Relaxed structures: AgGaS2

Films of AgGaS2 with (110) faces were cut to different thicknesses. Each has the bulk's composition, and bare surfaces. Indices refer to the conventional cell of the ordered crystal (I-42d). On the tetragonal axes of the simpler crystal in which Ga and Ag aren't told apart, (110) is of the type {100}. The in-plane lattice was held at the bulk's, and all atoms relaxed.

AgGaS2 (I-42d), relaxed in LDA (GPAW):
{"group": "I-42d", "cell": {"a": 5.59, "c": 10.502}, "sites": [["Ag", "4b", 0, 0, 0.5], ["Ga", "4a", 0, 0, 0], ["S", "8d", 0.2231, 0.75, 0.125]]}

The (110) surface of AgGaS2 (I-42d), 4.0 Å film, relaxed in LDA (GPAW):
8
Lattice="6.5723 0 0 -1.818 6.3159 0 0 0 15.189" pbc="T T F"
S 2.817 5.428 6.073
S 0.254 2.414 6.766
Ga 2.124 3.628 7.18
Ag 4.653 6.195 7.377
Ag 1.367 6.195 7.812
Ga 5.41 3.628 8.009
S 3.54 2.414 8.423
S -0.469 5.428 9.116

The (110) surface of AgGaS2 (I-42d), 5.9 Å film, relaxed in LDA (GPAW):
12
Lattice="6.5723 0 0 -1.818 6.3159 0 0 0 17.1654" pbc="T T F"
S 2.522 5.486 6.221
S 0.226 2.559 6.67
Ag 6.309 0.184 7.132
Ga 2.212 3.529 7.138
S 3.62 2.287 8.402
Ga -0.848 3.197 8.583
Ag 1.958 6.032 8.583
S -0.555 5.472 8.763
Ga 6.252 0.165 10.028
Ag 2.209 3.469 10.034
S 0.062 2.342 10.495
S 2.639 5.642 10.945

The (110) surface of AgGaS2 (I-42d), 7.9 Å film, relaxed in LDA (GPAW):
16
Lattice="6.5723 0 0 -1.818 6.3159 0 0 0 19.1418" pbc="T T F"
S 2.57 5.434 6.096
S 0.222 2.583 6.669
Ag 6.254 0.23 7.082
Ga 2.197 3.576 7.177
Ag 1.709 6.142 8.284
S 3.546 2.382 8.564
Ga -0.862 3.192 8.567
S -0.696 5.477 8.728
S 0.213 2.319 10.413
Ga 0.047 0.034 10.575
S 2.637 5.54 10.578
Ag 2.618 2.984 10.858
Ga 3.106 0.418 11.964
Ag 5.345 3.388 12.06
S -0.686 5.741 12.473
S 3.479 2.276 13.046
